Hexagonal Ga3B3N4P2 from first principles

The starting structure is that of BN (P6_3/mmc), with 1/2 of the B replaced by Ga and 1/3 of the N replaced by P in one ordered arrangement.

Structure relaxed by rev-vdW-DF2 in the program VASP.

Computing times, on virtual CPUs of a shared server
Method | k-points | One run
rev-vdW-DF2 (VASP) | 10×10×1 | 3 min on 1 CPU
One run is the wall time to compute the 12-atom cell from scratch, at fixed geometry with those k-points, plus any analysis of its bands, orbitals and charges, which differs between methods.

A machine-learned potential finds that this structure, once disturbed, distorts and gains at least 953 meV per atom. The formation energy's elemental references include orthorhombic P.

Method | Formation energy (eV/atom) | Volume per atom (Å³)
rev-vdW-DF2 | 0.714 | 15.29

It has no band gap in rev-vdW-DF2.

In rev-vdW-DF2 it is unstable against its elements.

The crystal is hexagonal (P-6m2). Its primitive cell in fractional coordinates:
a, b, c = 3.222, 3.222, 20.409 Å; α, β, γ = 90°, 90°, 120°
B 0.6667 0.3333 0
B 0.6667 0.3333 0.3317
B 0.6667 0.3333 0.6683
N 0.3333 0.6667 0.8316
N 0.3333 0.6667 0.1684
N 0 0 0.3319
N 0 0 0.6681
P 0 0 0
P 0.3333 0.6667 0.5
Ga 0.6667 0.3333 0.8314
Ga 0.6667 0.3333 0.1686
Ga 0.6667 0.3333 0.5